Computed properties of IrPt4Al5 (P4/m)

The starting structure is that of PtAl (Pm-3m), with 1/5 of the Pt replaced by Ir in one ordered arrangement.

How was it computed?
We optimised the atoms and lattice with plane-wave r2SCAN in our DFT code, keeping the symmetry. For comparison we relaxed it with PBEsol (our DFT code) and the machine-learned potential PET-MAD-S 1.6.

Computing times, on virtual CPUs of a shared AMD EPYC server
Method | k-points | One run
r2SCAN (our DFT code) | 4×4×10 | 45 s on 1 CPU
r2SCAN (VASP) | 4×4×10 | not given
PBEsol (our DFT code) | 4×4×10 | 27 s on 1 CPU
TPSS (VASP) | 4×4×10 | not given
TM (VASP) | 4×4×10 | not given
HSE06 (our DFT code) | 4×4×10 | 55 s on 4 CPUs
HSE12s+SOC (our DFT code) | 4×4×10 | 2.5 min on 12 CPUs
PET-MAD-S 1.6 | n/a | under 1 s on 1 CPU
One run is the wall time to compute the 10-atom cell from scratch, at fixed geometry with those k-points, plus any analysis of its bands, orbitals and charges, which differs between methods.

The density of states is a broadened average over interpolated bands, and can be 20% or more from the value at the Fermi level itself. The k-mesh alone can make changes of about 3% in the density of states, so its trend here is hardly resolved.

What does the calculation predict?
Property | r2SCAN | PBEsol | PET-MAD-S 1.6
Formation energy (eV/atom) | −0.986 | −0.926 | −1.000
Volume per atom (Å³) | 14.24 | 14.16 | 14.33
Bulk modulus (GPa) | n/a | 207 | n/a
Density of states at E_F (states/eV per atom) | 0.29 | 0.31 | n/a
Highest phonon at Γ (cm⁻¹) | n/a | 359 | 365

It has no band gap in r2SCAN. It has none in HSE06 or HSE12s+SOC either. With 6×6×14 k-points in place of 4×4×10, r2SCAN gives a density of states at E_F of 0.33 states/eV per atom.

What is known of its stability?
At 0 K, PBEsol finds an imaginary vibration in a supercell of 200 atoms, which may only come from too few k-points.

Where are the atoms?
The crystal is tetragonal (P4/m). Its primitive cell in extended XYZ format, in Å:
10
Lattice="7.0286 0 0 0 7.0286 0 0 0 2.8825" pbc="T T T"
Al 0 0 0
Al 1.477 2.792 0
Al 2.792 5.551 0
Al 4.237 1.477 0
Al 5.551 4.237 0
Ir 3.514 3.514 1.441
Pt 6.382 2.151 1.441
Pt 0.647 4.877 1.441
Pt 2.151 0.647 1.441
Pt 4.877 6.382 1.441